Computed properties of SnSeS4 (P2/m)

This crystal was modelled from SnTeS4 (P2/m) by replacing Te by Se.

Method
Structure relaxed by r2SCAN+rVV10 in our DFT code. Also run on that structure: the hybrid HSE06 (our DFT code). Relaxed separately: rVV10 (our DFT code).

Computing times, on virtual CPUs of a shared AMD EPYC server
Method | k-points | One run
r2SCAN+rVV10 (our DFT code) | 5×9×6 | 56 s on 1 CPU
rVV10 (our DFT code) | 5×9×6 | 30 s on 1 CPU
r2SCAN+rVV10+SOC (our DFT code) | 5×9×6 | 50 s on 2 CPUs
HSE06 (our DFT code) | 3×5×4 | 49 s on 1 CPU
DD-RSH-CAM (VASP) | 3×5×4 | not given
One run is the wall time to compute the 6-atom cell from scratch, at fixed geometry with those k-points, plus any analysis of its bands, orbitals and charges, which differs between methods. One run of DD-RSH-CAM (VASP) leaves out the run for its permittivity.

The formation energy's elemental references include the S8 molecule.

Structure
The crystal is monoclinic (P2/m). Its primitive cell in extended XYZ format, in Å:
6
Lattice="6.2115 0 0.0323 0 3.6212 0 0.0061 0 5.9206" pbc="T T T"
S 2.097 0 1.476
S 4.12 0 4.477
S 1.062 1.811 4.45
S 5.155 1.811 1.503
Sn 0 0 0
Se 3.106 1.811 0.016

Sn has 6 S at 2.56 Å; Se has 6 S at 2.53 Å.

Properties
Property | Method and value
Band gap (eV) | r2SCAN+rVV10 gives 1.19, HSE06 gives 1.58, rVV10 gives 0.85
Formation energy (eV/atom) | r2SCAN+rVV10 gives −0.172, rVV10 gives −0.163
Volume per atom (Å³) | r2SCAN+rVV10 gives 22.19, rVV10 gives 22.73
Bulk modulus (GPa) | rVV10 gives 36
Harmonic-mean electron mass (m_e) | rVV10 gives 0.322
Shear modulus (GPa) | rVV10 gives 20

In r2SCAN+rVV10 the gap is indirect; the valence edge is mainly S p; the conduction edge is mainly S p and Se p. BEEF-vdW in the program VASP disagrees on the volume per atom, giving 24.65 Å³. The cohesive energies that follow leave out zero-point motion and spin-orbit coupling. Auxiliary-field quantum Monte Carlo (AFQMC, in our DFT code with VASP) gives a cohesive energy of 3.05 ± 0.08 eV/atom at the r2SCAN+rVV10 geometry, while PBEsol gives 3.45, r2SCAN gives 2.98, Hartree-Fock gives 0.66 and the RPA on Hartree-Fock's orbitals gives 2.46.

Stability
At 0 K, r2SCAN+rVV10 finds it unstable, with imaginary vibration at the zone centre (down to 87i cm⁻¹), though local-orbital optB88-vdW in the program CP2K finds no imaginary vibration at the zone centre.